Relaxed structures: Al3B5As8

In Al3B5As8, every Al atom was replaced by Sc, In or Sb. Each began in the structure of Al3B5As8, and the atoms and the lattice relaxed within its symmetry.

Al3B5As8 (Pm), unstable to distortion according to a learned potential, relaxed in r2SCAN (VASP):
{"group": "Pm", "cell": {"a": 8.356, "b": 3.478, "c": 9.399, "beta": 92.71}, "sites": [["Al", "1a", 0.0219, 0, 0.9161], ["Al", "1a", 0.8501, 0, 0.209], ["Al", "1b", 0.0777, 0.5, 0.458], ["As", "1a", 0.1392, 0, 0.2864], ["As", "1a", 0.45, 0, 0.1582], ["As", "1a", 0.6103, 0, 0.8012], ["As", "1a", 0.8662, 0, 0.6805], ["As", "1b", 0.2321, 0.5, 0.9018], ["As", "1b", 0.3057, 0.5, 0.6439], ["As", "1b", 0.6402, 0.5, 0.4352], ["As", "1b", 0.839, 0.5, 0.0242], ["B", "1a", 0.4321, 0, 0.6558], ["B", "1a", 0.6255, 0, 0.3133], ["B", "1b", 0.4455, 0.5, 0.0316], ["B", "1b", 0.6119, 0.5, 0.9264], ["B", "1b", 0.8526, 0.5, 0.5586]]}

Al3B5As8 (Pm), unstable to distortion according to a learned potential, relaxed in PBE (VASP):
{"group": "Pm", "cell": {"a": 8.441, "b": 3.496, "c": 9.41, "beta": 92.75}, "sites": [["Al", "1a", 0.0222, 0, 0.9215], ["Al", "1a", 0.8484, 0, 0.2142], ["Al", "1b", 0.0753, 0.5, 0.4544], ["As", "1a", 0.1404, 0, 0.2809], ["As", "1a", 0.4502, 0, 0.1578], ["As", "1a", 0.6109, 0, 0.8005], ["As", "1a", 0.8692, 0, 0.6808], ["As", "1b", 0.2333, 0.5, 0.902], ["As", "1b", 0.3058, 0.5, 0.6411], ["As", "1b", 0.6394, 0.5, 0.4375], ["As", "1b", 0.837, 0.5, 0.0256], ["B", "1a", 0.4326, 0, 0.6541], ["B", "1a", 0.6236, 0, 0.3151], ["B", "1b", 0.447, 0.5, 0.0305], ["B", "1b", 0.6114, 0.5, 0.9259], ["B", "1b", 0.8534, 0.5, 0.5582]]}

Sc3B5As8 (Pm), relaxed in r2SCAN (VASP):
{"group": "Pm", "cell": {"a": 9.02, "b": 3.439, "c": 9.15, "beta": 92.48}, "sites": [["As", "1a", 0.1456, 0, 0.2143], ["As", "1a", 0.4263, 0, 0.1629], ["As", "1a", 0.6235, 0, 0.8136], ["As", "1a", 0.9369, 0, 0.6006], ["As", "1b", 0.2404, 0.5, 0.906], ["As", "1b", 0.3269, 0.5, 0.6551], ["As", "1b", 0.624, 0.5, 0.4402], ["As", "1b", 0.816, 0.5, 0.0559], ["B", "1a", 0.4423, 0, 0.694], ["B", "1a", 0.5711, 0, 0.3328], ["B", "1b", 0.441, 0.5, 0.0344], ["B", "1b", 0.6078, 0.5, 0.9435], ["B", "1b", 0.8489, 0.5, 0.4898], ["Sc", "1a", 0.0003, 0, 0.9317], ["Sc", "1a", 0.8353, 0, 0.2866], ["Sc", "1b", 0.1137, 0.5, 0.4387]]}

Sc3B5As8 (Pm), relaxed in PBE (VASP):
{"group": "Pm", "cell": {"a": 8.927, "b": 3.427, "c": 9.325, "beta": 93.36}, "sites": [["As", "1a", 0.1376, 0, 0.2033], ["As", "1a", 0.4232, 0, 0.1614], ["As", "1a", 0.637, 0, 0.8205], ["As", "1a", 0.9489, 0, 0.5973], ["As", "1b", 0.2331, 0.5, 0.9028], ["As", "1b", 0.3319, 0.5, 0.6565], ["As", "1b", 0.622, 0.5, 0.4437], ["As", "1b", 0.8109, 0.5, 0.0661], ["B", "1a", 0.4525, 0, 0.6949], ["B", "1a", 0.5697, 0, 0.3326], ["B", "1b", 0.4357, 0.5, 0.0335], ["B", "1b", 0.6034, 0.5, 0.9498], ["B", "1b", 0.8541, 0.5, 0.4895], ["Sc", "1a", 0.8349, 0, 0.2946], ["Sc", "1a", 0.9841, 0, 0.9218], ["Sc", "1b", 0.1211, 0.5, 0.4316]]}

In3B5As8 (Pm), unstable to distortion according to a learned potential, relaxed in r2SCAN (VASP):
{"group": "Pm", "cell": {"a": 8.815, "b": 3.469, "c": 10.074, "beta": 95.17}, "sites": [["As", "1a", 0.1512, 0, 0.2887], ["As", "1a", 0.4616, 0, 0.1471], ["As", "1a", 0.6124, 0, 0.8043], ["As", "1a", 0.8366, 0, 0.6709], ["As", "1b", 0.2639, 0.5, 0.8973], ["As", "1b", 0.3095, 0.5, 0.6561], ["As", "1b", 0.6262, 0.5, 0.4253], ["As", "1b", 0.8389, 0.5, 0.0177], ["B", "1a", 0.4268, 0, 0.679], ["B", "1a", 0.6156, 0, 0.3112], ["B", "1b", 0.4743, 0.5, 0.0266], ["B", "1b", 0.6223, 0.5, 0.9229], ["B", "1b", 0.8212, 0.5, 0.5574], ["In", "1a", 0.0277, 0, 0.8995], ["In", "1a", 0.8514, 0, 0.2232], ["In", "1b", 0.0605, 0.5, 0.4728]]}

In3B5As8 (Pm), unstable to distortion according to a learned potential, relaxed in PBE (VASP):
{"group": "Pm", "cell": {"a": 8.921, "b": 3.472, "c": 10.188, "beta": 95.01}, "sites": [["As", "1a", 0.1556, 0, 0.284], ["As", "1a", 0.4589, 0, 0.1478], ["As", "1a", 0.6123, 0, 0.8061], ["As", "1a", 0.8357, 0, 0.6702], ["As", "1b", 0.2678, 0.5, 0.897], ["As", "1b", 0.3104, 0.5, 0.6541], ["As", "1b", 0.6279, 0.5, 0.4234], ["As", "1b", 0.8362, 0.5, 0.0182], ["B", "1a", 0.4264, 0, 0.6832], ["B", "1a", 0.6158, 0, 0.3098], ["B", "1b", 0.4757, 0.5, 0.0273], ["B", "1b", 0.6208, 0.5, 0.9242], ["B", "1b", 0.8192, 0.5, 0.5565], ["In", "1a", 0.0265, 0, 0.9008], ["In", "1a", 0.8528, 0, 0.226], ["In", "1b", 0.0581, 0.5, 0.4715]]}

Sb3B5As8 (Pm), unstable to distortion according to a learned potential, relaxed in PBE (VASP):
{"group": "Pm", "cell": {"a": 9.979, "b": 3.398, "c": 10.292, "beta": 100.16}, "sites": [["As", "1a", 0.2285, 0, 0.2079], ["As", "1a", 0.4523, 0, 0.1408], ["As", "1a", 0.6014, 0, 0.8321], ["As", "1a", 0.7915, 0, 0.6959], ["As", "1b", 0.2948, 0.5, 0.8686], ["As", "1b", 0.407, 0.5, 0.5551], ["As", "1b", 0.5986, 0.5, 0.4273], ["As", "1b", 0.8147, 0.5, 0.0526], ["B", "1a", 0.4807, 0, 0.656], ["B", "1a", 0.5968, 0, 0.3115], ["B", "1b", 0.4651, 0.5, 0.0237], ["B", "1b", 0.6104, 0.5, 0.9519], ["B", "1b", 0.7664, 0.5, 0.577], ["Sb", "1a", 0.1144, 0, 0.9535], ["Sb", "1a", 0.8116, 0, 0.2568], ["Sb", "1b", 0.9659, 0.5, 0.4895]]}

Sb3B5As8 (Pm), held on the lattice of Al3B5As8, relaxed in r2SCAN (VASP):
{"group": "Pm", "cell": {"a": 8.356, "b": 3.477, "c": 9.397, "beta": 92.72}, "sites": [["As", "1a", 0.1814, 0, 0.2306], ["As", "1a", 0.4435, 0, 0.1485], ["As", "1a", 0.6113, 0, 0.8135], ["As", "1a", 0.8494, 0, 0.6825], ["As", "1b", 0.2764, 0.5, 0.8661], ["As", "1b", 0.3652, 0.5, 0.5773], ["As", "1b", 0.6004, 0.5, 0.4424], ["As", "1b", 0.8365, 0.5, 0.0407], ["B", "1a", 0.4056, 0, 0.6956], ["B", "1a", 0.5911, 0, 0.3246], ["B", "1b", 0.4599, 0.5, 0.0293], ["B", "1b", 0.6238, 0.5, 0.9311], ["B", "1b", 0.8075, 0.5, 0.5695], ["Sb", "1a", 0.066, 0, 0.9503], ["Sb", "1a", 0.8384, 0, 0.2524], ["Sb", "1b", 0.0437, 0.5, 0.4455]]}

Sb3B5As8 (Pm), held on the lattice of Al3B5As8, relaxed in PBE (VASP):
{"group": "Pm", "cell": {"a": 8.44, "b": 3.495, "c": 9.412, "beta": 92.74}, "sites": [["As", "1a", 0.1794, 0, 0.232], ["As", "1a", 0.4429, 0, 0.1472], ["As", "1a", 0.612, 0, 0.8124], ["As", "1a", 0.852, 0, 0.6797], ["As", "1b", 0.2792, 0.5, 0.8642], ["As", "1b", 0.3644, 0.5, 0.5787], ["As", "1b", 0.5998, 0.5, 0.4415], ["As", "1b", 0.8356, 0.5, 0.0407], ["B", "1a", 0.4029, 0, 0.7], ["B", "1a", 0.5896, 0, 0.3237], ["B", "1b", 0.4607, 0.5, 0.0283], ["B", "1b", 0.6236, 0.5, 0.9307], ["B", "1b", 0.8065, 0.5, 0.5668], ["Sb", "1a", 0.0653, 0, 0.9507], ["Sb", "1a", 0.8376, 0, 0.2545], ["Sb", "1b", 0.0485, 0.5, 0.4489]]}
